Relaxed structures: YGaF6

In YGaF6, every Ga atom was replaced by Al, Sc or In. Each began in the structure of YGaF6, and the atoms and the lattice relaxed within its symmetry.

YGaF6 (Fm-3m), relaxed in LDA (GPAW):
{"group": "Fm-3m", "cell": {"a": 8.039}, "sites": [["F", "24e", 0, 0, 0.2643], ["Ga", "4b", 0, 0, 0.5], ["Y", "4a", 0, 0, 0]]}

YScF6 (Fm-3m), relaxed in LDA (GPAW):
{"group": "Fm-3m", "cell": {"a": 8.234}, "sites": [["F", "24e", 0, 0, 0.259], ["Sc", "4b", 0, 0, 0.5], ["Y", "4a", 0, 0, 0]]}

YScF6 (Fm-3m), held on the lattice of YGaF6, relaxed in LDA (GPAW):
{"group": "Fm-3m", "cell": {"a": 8.038}, "sites": [["F", "24e", 0, 0, 0.2588], ["Sc", "4b", 0, 0, 0.5], ["Y", "4a", 0, 0, 0]]}
